Relaxed structures: NbW2S5Se

Sheets with different numbers of layers were taken from layered NbW2S5Se, stacked as in the bulk. Each sheet stands free in vacuum, and its atoms and in-plane lattice relaxed.

A sheet of NbW2S5Se (Cm), 1 layer, relaxed in PBE+D3(BJ) (VASP):
9
Lattice="8.5864 0.0005 0 -0.6127 3.1848 0 0 0 16.2952" pbc="T T F"
Se 0.649 1.776 6.49
S 3.716 0.715 6.676
S 6.072 2.82 6.656
W 1.895 0.365 8.204
Nb 7.315 1.407 8.22
W 4.284 2.476 8.231
S 0.659 1.778 9.717
S 3.69 0.71 9.776
S 6.09 2.823 9.794

A sheet of NbW2S5Se (Cm), 2 layers, relaxed in PBE+D3(BJ) (VASP):
18
Lattice="8.5708 0.0006 0 -0.6116 3.1789 0 0 0 22.26" pbc="T T F"
Se 0.649 1.773 6.474
S 6.061 2.814 6.638
S 3.713 0.714 6.663
W 1.895 0.365 8.194
Nb 7.304 1.405 8.21
W 4.278 2.471 8.225
S 0.659 1.775 9.698
S 3.683 0.709 9.766
S 6.082 2.818 9.78
Se 0.032 0.006 12.479
S 5.455 1.049 12.632
S 2.482 2.126 12.647
W 3.664 0.705 14.198
W 0.67 1.777 14.181
Nb 6.078 2.818 14.199
S 0.047 0.009 15.702
S 5.463 1.051 15.775
S 2.463 2.122 15.751
